Relaxed structures from a DFT study of Sc on C's site in SiC (F-43m); Sc relaxed off the site, like an interstitial beside a vacancy

They can include metastable forms, forms that only their symmetry keeps from distorting, and reference structures, such as a clean host or a free molecule. Many lattices were held, and may come from another functional.

A supercell with the defect (31 C, 1 Sc and 32 Si atoms, charge +1), relaxed in r2SCAN:
64
Lattice="0 8.7081 0 -8.7081 0 0 0 0 8.7081" pbc="T T T"
Si -2.144 6.566 0.009
Si -8.538 0.171 0.171
C -5.436 3.273 1.038
C -3.257 1.073 1.073
C -1.201 3.344 1.051
C -7.636 5.453 1.074
C -3.258 5.451 1.074
C -5.365 7.508 1.051
C -1.05 7.659 1.113
Sc -6.838 1.871 1.871
Si -4.273 2.167 2.167
Si -0.386 2.207 2.208
Si -6.543 4.436 2.167
Si -2.218 4.394 2.175
Si -4.315 6.491 2.175
Si -0.037 6.514 2.185
Si -6.502 8.324 2.208
Si -2.195 8.672 2.185
C -5.436 1.038 3.273
C -1.201 1.051 3.345
C -7.671 3.273 3.273
C -3.272 3.269 3.269
C -5.44 5.437 3.269
C -1.115 5.437 3.271
C -7.658 7.508 3.345
C -3.272 7.594 3.271
Si -6.543 2.167 4.436
Si -2.218 2.175 4.394
Si -4.356 4.354 4.354
Si -0.035 4.371 4.371
Si -6.534 6.491 4.394
Si -2.177 6.532 4.371
Si -4.338 8.674 4.371
Si -0.017 8.692 4.366
C -5.44 3.269 5.437
C -1.115 3.271 5.437
C -3.269 5.44 5.441
C -5.438 7.594 5.437
C -7.636 1.073 5.453
C -3.258 1.074 5.451
C -7.635 5.451 5.451
C -1.088 7.621 5.462
Si -4.315 2.175 6.491
Si -0.037 2.184 6.514
Si -6.534 4.394 6.491
Si -2.177 4.371 6.532
Si -4.338 6.532 6.532
Si -6.525 8.672 6.514
Si -2.144 0.009 6.566
Si -8.7 6.566 6.566
C -5.365 1.051 7.508
C -7.658 3.345 7.508
C -3.272 3.271 7.594
C -5.438 5.437 7.594
C -1.088 5.462 7.621
C -3.247 7.621 7.621
C -1.05 1.113 7.659
C -7.597 7.659 7.659
Si -6.501 2.208 8.324
Si -2.195 2.185 8.672
Si -4.338 4.371 8.674
Si -0.017 4.366 8.692
Si -6.525 6.514 8.672
Si -4.343 8.692 8.692

A supercell with the defect (107 C, 1 Sc and 108 Si atoms, charge +1), relaxed in r2SCAN:
216
Lattice="0 13.0622 0 -13.0622 0 0 0 0 13.0622" pbc="T T T"
Si -2.143 10.92 0.017
Si -12.898 0.164 0.162
C -9.791 3.271 1.036
C -7.603 1.071 1.07
C -3.27 1.092 1.091
C -5.446 3.266 1.083
C -1.213 3.363 1.056
C -7.621 5.442 1.077
C -11.992 5.46 1.07
C -3.303 5.476 1.082
C -9.797 7.616 1.083
C -5.439 7.623 1.082
C -1.097 7.624 1.085
C -11.971 9.793 1.091
C -7.587 9.76 1.082
C -3.253 9.81 1.089
C -9.7 11.85 1.056
C -5.439 11.966 1.085
C -1.048 12.015 1.124
Sc -11.198 1.864 1.866
Si -8.62 2.165 2.163
Si -4.361 2.178 2.177
Si -0.4 2.218 2.216
Si -10.898 4.443 2.163
Si -6.526 4.362 2.166
Si -2.244 4.413 2.182
Si -8.701 6.537 2.166
Si -4.371 6.546 2.176
Si -0.02 6.545 2.176
Si -10.884 8.702 2.177
Si -6.517 8.691 2.176
Si -2.189 8.705 2.178
Si -8.65 10.819 2.182
Si -4.358 10.873 2.178
Si -0.026 10.853 2.19
Si -10.845 12.663 2.216
Si -6.518 13.043 2.176
Si -2.209 13.037 2.19
C -9.79 1.038 3.271
C -5.446 1.083 3.265
C -12.025 3.272 3.271
C -7.614 3.266 3.265
C -3.286 3.275 3.274
C -9.796 5.448 3.265
C -5.452 5.445 3.263
C -1.109 5.457 3.266
C -11.979 7.616 3.265
C -7.618 7.611 3.263
C -3.277 7.619 3.267
C -9.788 9.776 3.274
C -5.443 9.785 3.267
C -1.106 9.776 3.276
C -7.606 11.953 3.266
C -3.287 11.957 3.276
C -1.211 1.056 3.361
C -12.006 11.851 3.361
Si -10.898 2.165 4.443
Si -6.526 2.167 4.36
Si -2.243 2.183 4.411
Si -8.71 4.353 4.352
Si -4.371 4.361 4.36
Si -0.043 4.369 4.368
Si -10.895 6.537 4.36
Si -6.534 6.529 4.354
Si -2.193 6.541 4.362
Si -8.702 8.692 4.36
Si -4.358 8.705 4.36
Si -0.009 8.698 4.364
Si -10.88 10.82 4.411
Si -6.521 10.87 4.362
Si -2.189 10.873 4.361
Si -8.693 13.02 4.368
Si -0.022 13.04 4.373
Si -4.365 13.054 4.364
C -7.621 1.077 5.441
C -9.796 3.266 5.448
C -5.452 3.264 5.444
C -11.985 5.442 5.441
C -7.626 5.437 5.437
C -3.277 5.445 5.445
C -9.799 7.611 5.444
C -5.447 7.616 5.443
C -1.099 7.619 5.45
C -7.617 9.786 5.445
C -5.444 11.964 5.45
C -11.992 1.071 5.459
C -3.303 1.082 5.475
C -1.109 3.266 5.456
C -11.98 9.76 5.475
C -3.271 9.791 5.451
C -9.796 11.953 5.456
C -1.102 11.961 5.454
Si -8.701 2.167 6.536
Si -4.372 2.177 6.545
Si -0.02 2.177 6.544
Si -10.895 4.361 6.536
Si -6.534 4.355 6.528
Si -2.193 4.363 6.54
Si -8.707 6.529 6.528
Si -4.359 6.535 6.534
Si -0.01 6.538 6.537
Si -10.886 8.691 6.545
Si -6.528 8.704 6.534
Si -2.181 8.711 6.541
Si -8.7 10.87 6.54
Si -4.352 10.881 6.541
Si -0.006 10.873 6.542
Si -10.886 13.043 6.544
Si -6.525 13.052 6.537
Si -2.189 13.057 6.542
C -9.797 1.083 7.616
C -5.44 1.083 7.623
C -1.097 1.085 7.624
C -11.98 3.266 7.616
C -7.618 3.264 7.61
C -3.278 3.268 7.619
C -9.799 5.445 7.61
C -5.447 5.444 7.615
C -1.099 5.45 7.618
C -11.98 7.623 7.623
C -7.619 7.616 7.615
C -3.269 7.623 7.622
C -9.795 9.785 7.619
C -5.44 9.793 7.622
C -1.093 9.799 7.631
C -11.978 11.966 7.624
C -7.613 11.964 7.618
C -3.264 11.97 7.631
Si -4.344 -0.001 8.718
Si -0.001 -0.001 8.711
Si -10.885 2.178 8.701
Si -6.517 2.177 8.69
Si -2.189 2.18 8.704
Si -8.702 4.361 8.691
Si -4.358 4.361 8.704
Si -0.009 4.365 8.697
Si -10.886 6.546 8.69
Si -6.528 6.535 8.703
Si -2.181 6.542 8.71
Si -8.702 8.705 8.704
Si -4.349 8.713 8.712
Si -0.002 8.718 8.718
Si -10.883 10.873 8.704
Si -6.521 10.881 8.71
Si -2.17 10.892 8.725
Si -8.698 13.054 8.697
C -11.971 1.092 9.793
C -7.587 1.083 9.76
C -3.254 1.09 9.809
C -9.788 3.275 9.776
C -5.444 3.268 9.785
C -1.106 3.277 9.775
C -7.618 5.445 9.785
C -11.98 5.475 9.76
C -3.271 5.451 9.791
C -9.795 7.619 9.785
C -5.44 7.623 9.793
C -1.093 7.632 9.798
C -11.973 9.809 9.809
C -7.611 9.791 9.791
C -3.26 9.803 9.803
C -9.786 11.956 9.775
C -5.431 11.97 9.798
C -1.077 11.986 9.815
Si -8.651 2.183 10.819
Si -10.88 4.412 10.819
Si -2.143 0.017 10.919
Si -4.358 2.18 10.872
Si -0.026 2.191 10.852
Si -6.521 4.363 10.869
Si -2.19 4.362 10.872
Si -8.7 6.541 10.869
Si -4.352 6.542 10.88
Si -0.006 6.543 10.872
Si -10.883 8.705 10.872
Si -6.521 8.711 10.88
Si -2.171 8.725 10.891
Si -13.045 10.92 10.919
Si -8.701 10.873 10.872
Si -4.337 10.892 10.891
Si -10.872 13.037 10.852
Si -6.52 13.057 10.872
C -9.701 1.056 11.851
C -12.006 3.361 11.851
C -5.439 1.085 11.965
C -1.048 1.126 12.014
C -7.607 3.267 11.953
C -3.287 3.277 11.956
C -9.796 5.456 11.953
C -5.444 5.45 11.964
C -1.102 5.455 11.96
C -11.977 7.624 11.965
C -7.612 7.619 11.964
C -3.264 7.632 11.969
C -9.786 9.775 11.956
C -5.431 9.799 11.969
C -1.077 9.815 11.985
C -11.937 12.014 12.014
C -7.608 11.961 11.96
C -3.247 11.985 11.985
Si -10.845 2.218 12.664
Si -6.518 2.177 13.042
Si -2.21 2.192 13.036
Si -8.694 4.369 13.02
Si -0.022 4.374 13.04
Si -10.885 6.545 13.042
Si -10.871 10.853 13.036
Si -8.689 13.041 13.04
Si -4.351 -0.001 13.061
Si -4.365 4.365 13.053
Si -6.525 6.538 13.052
Si -2.189 6.543 13.056
Si -8.698 8.698 13.053
Si -4.344 8.719 13.06
Si -0.001 8.712 13.061
Si -6.52 10.873 13.056

A supercell with the defect (31 C, 1 Sc and 32 Si atoms, charge +1), relaxed in HSE06 with r2SCAN's correction to the forces for the k-mesh:
64
Lattice="0 8.6873 0 -8.6873 0 0 0 0 8.6873" pbc="T T T"
Si -2.137 6.552 0.006
Si -8.511 0.178 0.174
C -5.431 3.258 1.031
C -1.202 3.336 1.046
C -5.353 7.487 1.046
C -3.25 1.069 1.068
C -7.62 5.439 1.068
C -3.252 5.437 1.068
C -1.045 7.643 1.107
Sc -6.819 1.87 1.869
Si -4.263 2.161 2.157
Si -0.387 2.198 2.193
Si -6.528 4.426 2.157
Si -2.214 4.384 2.166
Si -4.305 6.475 2.166
Si -0.038 6.499 2.176
Si -6.491 8.302 2.193
Si -2.19 8.651 2.175
C -5.431 1.031 3.258
C -1.201 1.046 3.336
C -7.658 3.258 3.258
C -3.267 3.259 3.259
C -5.43 5.421 3.259
C -1.115 5.422 3.261
C -7.642 7.488 3.336
C -3.267 7.574 3.261
Si -4.345 4.344 4.34
Si -6.528 2.161 4.422
Si -2.214 2.171 4.38
Si -0.036 4.36 4.356
Si -6.518 6.475 4.38
Si -2.171 6.518 4.357
Si -4.329 8.653 4.356
Si -0.017 8.671 4.351
C -7.62 1.069 5.438
C -3.252 1.069 5.436
C -5.43 3.259 5.421
C -1.115 3.261 5.422
C -7.62 5.437 5.436
C -3.263 5.426 5.425
C -5.428 7.574 5.422
C -1.087 7.602 5.447
Si -2.137 0.01 6.548
Si -4.305 2.17 6.471
Si -0.037 2.179 6.495
Si -6.518 4.384 6.471
Si -2.171 4.361 6.513
Si -4.328 6.517 6.513
Si -8.679 6.552 6.548
Si -6.509 8.652 6.495
C -5.352 1.046 7.487
C -7.643 3.337 7.487
C -1.045 1.108 7.644
C -3.267 3.261 7.574
C -5.428 5.422 7.574
C -1.087 5.448 7.601
C -7.581 7.644 7.644
C -3.241 7.602 7.601
Si -6.489 2.199 8.298
Si -2.19 2.179 8.647
Si -4.329 4.36 8.649
Si -6.51 6.499 8.647
Si -0.018 4.355 8.667
Si -4.334 8.671 8.667

A supercell with the defect (31 C, 1 Sc and 32 Si atoms, charge +1), relaxed in PBEsol with r2SCAN's correction to the forces for the k-mesh:
64
Lattice="0 8.7165 0 -8.7165 0 0 0 0 8.7165" pbc="T T T"
Si -2.144 6.574 0.006
Si -8.536 0.182 0.179
C -5.451 3.267 1.034
C -1.205 3.348 1.047
C -5.37 7.513 1.047
C -3.26 1.072 1.071
C -7.646 5.458 1.071
C -3.264 5.454 1.07
C -1.048 7.67 1.108
Sc -6.834 1.885 1.887
Si -4.277 2.167 2.163
Si -0.385 2.205 2.199
Si -6.551 4.441 2.163
Si -2.221 4.399 2.174
Si -4.32 6.497 2.174
Si -0.038 6.522 2.181
Si -6.512 8.334 2.199
Si -2.197 8.68 2.181
C -5.45 1.035 3.267
C -1.204 1.048 3.347
C -7.683 3.268 3.268
C -3.278 3.27 3.269
C -5.448 5.44 3.269
C -1.118 5.441 3.271
C -7.67 7.514 3.346
C -3.277 7.6 3.271
Si -6.551 2.167 4.437
Si -2.221 2.178 4.394
Si -4.36 4.358 4.354
Si -0.037 4.375 4.371
Si -6.54 6.497 4.394
Si -2.178 6.54 4.372
Si -4.343 8.681 4.371
Si -0.018 8.7 4.365
C -5.448 3.27 5.439
C -1.119 3.271 5.44
C -3.274 5.444 5.443
C -5.447 7.599 5.44
C -7.647 1.071 5.457
C -3.264 1.072 5.454
C -7.646 5.454 5.454
C -1.091 7.627 5.466
Si -4.321 2.178 6.493
Si -0.039 2.185 6.518
Si -6.54 4.397 6.493
Si -2.179 4.376 6.535
Si -4.342 6.539 6.535
Si -6.533 8.679 6.518
Si -2.144 0.011 6.57
Si -8.708 6.574 6.57
C -5.371 1.048 7.514
C -7.67 3.347 7.514
C -3.278 3.272 7.599
C -5.446 5.44 7.599
C -1.091 5.466 7.626
C -3.252 7.627 7.626
C -1.048 1.108 7.67
C -7.61 7.67 7.67
Si -6.51 2.208 8.333
Si -2.197 2.186 8.675
Si -4.344 4.374 8.677
Si -0.018 4.369 8.696
Si -6.533 6.521 8.675
Si -4.349 8.7 8.696
